Computed properties of InAlSe3 (Cmc21)

The starting structure is a calculated one from the Alexandria database (agm003721989).

How was it computed?
We optimised the atoms and lattice with plane-wave HSE06+D3 in VASP, keeping the symmetry. For comparison we relaxed it with r2SCAN+D3(BJ) (VASP) and the machine-learned potential PET-OMAD-S+D3(BJ).

Computing times, on virtual CPUs of a shared Intel Xeon server
Method | k-points | One run
HSE06+D3 (VASP) | 4×3×4 | 20 min on 16 CPUs
r2SCAN+D3(BJ) (VASP) | 6×4×6 | 6.1 min on 1 CPU
r2SCAN+rVV10 (VASP) | 6×4×6 | 11 min on 1 CPU
HLE17 (VASP) | 6×4×6 | 6.4 min on 1 CPU
DD-RSH-CAM (VASP) | 4×2×4 | 6 min on 16 CPUs
PET-OMAD-S+D3(BJ) | n/a | under 1 s on 1 CPU
One run is the wall time to compute the 10-atom cell from scratch, at fixed geometry with those k-points, plus any analysis of its bands, orbitals and charges, which differs between methods. One run of DD-RSH-CAM (VASP) leaves out the run for its permittivity. Semilocal runs correct the energies, forces and stresses of HSE06+D3 (VASP) for a coarse k-mesh, and a single run's time leaves them out.

HSE06+D3 (VASP): In tests on layered crystals, this functional mostly had a layer's own lattice within 1%, but put the layers 2 to 3% too far apart. The HSE06+D3 k-mesh is coarse, which can put its gap about 0.05 eV off.

What does the calculation predict?
Band gap (eV): HSE06+D3 gives 2.11, r2SCAN+D3(BJ) gives 1.63
Formation energy (eV/atom): r2SCAN+D3(BJ) gives −0.842, PET-OMAD-S+D3(BJ) gives −0.610
Volume per atom (Å³): HSE06+D3 gives 25.87, r2SCAN+D3(BJ) gives 25.60, PET-OMAD-S+D3(BJ) gives 24.07
Harmonic-mean electron mass (m_e): r2SCAN+D3(BJ) gives 0.210

In HSE06+D3 the conduction edge is mainly In s and Se p. Rev-vdW-DF2 in the program VASP disagrees on the band gap, giving 0.93 eV. LDA in the program GPAW disagrees on the band gap, giving 1.06 eV.

What is known of its stability?
At 0 K, PET-OMAD-S+D3(BJ) finds almost no stiffness against one strain.

Where are the atoms?
The crystal is orthorhombic (Cmc21). Its primitive cell in POSCAR format:
InAlSe3
1.0
0 -3.9186 0
-6.4274 0 0
0 -1.9593 -10.2711
Al Se In
2 6 2
Direct
0.3813 0.5646 0.2375
0.6187 0.0646 0.7625
0.066 0.2063 0.868
0.934 0.7063 0.132
0.2785 0.7475 0.443
0.7215 0.2475 0.5569
0.3954 0.2007 0.2091
0.6046 0.7007 0.7909
0.1658 0.5007 0.6683
0.8342 0.0007 0.3317